Crystal record: HgGeAsBi (R3m)

HgGeAsBi was built from HgGeSbBi (R3m; itself made from InSb by substitution) by replacing Sb by As.

PBE: plane-wave DFT (VASP), gave the structure

Computing times, on virtual CPUs of a shared server
Method | k-points | One run
PBE (VASP) | 10×10×10 | 2.4 min on 1 CPU
One run is the wall time to compute the 4-atom cell from scratch, at fixed geometry with those k-points, plus any analysis of its bands, orbitals and charges, which differs between methods.

A machine-learned potential finds that this structure, once disturbed, distorts and gains at least 173 meV per atom. The density of states is a broadened average over interpolated bands, and can be 20% or more from the value at the Fermi level itself. The Fermi velocity is from interpolated bands, which at times puts it 10 to 20% too low.

The crystal is trigonal (R3m). Its primitive cell in fractional coordinates:
a, b, c = 4.343, 4.343, 8.16 Å; α, β, γ = 105.43°, 105.43°, 60°
Ge 0.0064 0.0064 0.0191
As 0.3727 0.3727 0.118
Hg 0.4855 0.4855 0.4566
Bi 0.8855 0.8855 0.6564

In PBE it is unstable against its elements.

Formation energy (eV/atom): PBE gives 0.225
Volume per atom (Å³): PBE gives 31.71
Density of states at E_F (states/eV per atom): PBE gives 0.57
Mean Fermi velocity (10⁵ m/s): PBE gives 3.4

It has no band gap in PBE. Local-orbital LDA in the program CP2K disagrees on the volume per atom, giving 29.17 Å³. The machine-learned potential PET-OMAD-S has no result, as it relaxes the crystal to another structure.